Relaxed structures: MoReTe4

Hydrostatic pressure was applied to MoReTe4. The atoms and the lattice relaxed at each pressure.

MoReTe4 (P-6m2), at 1.5 GPa, spin-polarized, relaxed in PBE+D3(BJ) (GPAW):
{"group": "P-6m2", "cell": {"a": 3.477, "c": 13.246}, "sites": [["Mo", "1b", 0, 0, 0.5], ["Re", "1e", "2/3", "1/3", 0], ["Te", "2g", 0, 0, 0.1342], ["Te", "2i", "2/3", "1/3", 0.3631]]}

MoReTe4 (P-6m2), at 3 GPa, spin-polarized, relaxed in PBE+D3(BJ) (GPAW):
{"group": "P-6m2", "cell": {"a": 3.435, "c": 13.176}, "sites": [["Mo", "1b", 0, 0, 0.5], ["Re", "1e", "2/3", "1/3", 0], ["Te", "2g", 0, 0, 0.137], ["Te", "2i", "2/3", "1/3", 0.3616]]}

MoReTe4 (P-6m2), at 4.5 GPa, spin-polarized, relaxed in PBE+D3(BJ) (GPAW):
{"group": "P-6m2", "cell": {"a": 3.403, "c": 13.109}, "sites": [["Mo", "1b", 0, 0, 0.5], ["Re", "1e", "2/3", "1/3", 0], ["Te", "2g", 0, 0, 0.1391], ["Te", "2i", "2/3", "1/3", 0.3602]]}
